Tetragonal BaCu2PI from first principles

This crystal was built from BaCu2PBr (I4mm; itself made from BaCu2S2 by substitution) by replacing Br by I.

VASP relaxed the cell in PBE, with PBE PAW potentials (P, Cu, I, Ba_sv), a 500 eV cutoff, Gaussian smearing of 0.02 eV. That geometry also served for the hybrid PBE0 (PySCF). A copy was also relaxed with the machine-learned potential PET-OMat-S+D3(BJ).

Computing times, on virtual CPUs of a shared server
Method | k-points | One run
PBE (VASP) | 6×6×6 | not given
MS2 (GPAW) | 6×6×6 | 6.7 min on 2 CPUs
PBE0 (PySCF) | 3×3×3 | not given
PET-OMat-S+D3(BJ) | n/a | under 1 s on 1 CPU
One run is the wall time to compute the 5-atom cell from scratch, at fixed geometry with those k-points, plus any analysis of its bands, orbitals and charges, which differs between methods.

A machine-learned potential finds that this structure, once disturbed, distorts and gains at least 6 meV per atom. The PBE0 k-mesh misses a band edge, which was reached by a step of 0.12 eV along the PBE bands. Spin-orbit coupling is left out of the properties listed below, though the crystal holds I. The formation energy's elemental references include the I2 molecule and orthorhombic P.

The crystal is tetragonal (I4mm). Its primitive cell in JSON:
{"lattice_angstrom": [[-4.1541, 0.0, 0.0], [0.0, -4.1541, 0.0], [2.077, 2.077, 7.3983]], "species": ["P", "Cu", "Cu", "I", "Ba"], "fractional": [[0.3471, 0.3471, 0.6942], [0.785, 0.285, 0.5699], [0.285, 0.785, 0.5699], [0.6175, 0.6175, 0.235], [0.9655, 0.9655, 0.931]]}

Method | Band gap (eV) | Formation energy (eV/atom) | Volume per atom (Å³) | Highest TO phonon at Γ (cm⁻¹)
PBE | 0.27 | −0.674 | 25.53 | 338
PBE0 | 1.74 | n/a | n/a | n/a
PET-OMat-S+D3(BJ) | n/a | −0.689 | 23.44 | 344

At 0 K, PBE finds a vibration that is very soft or unstable.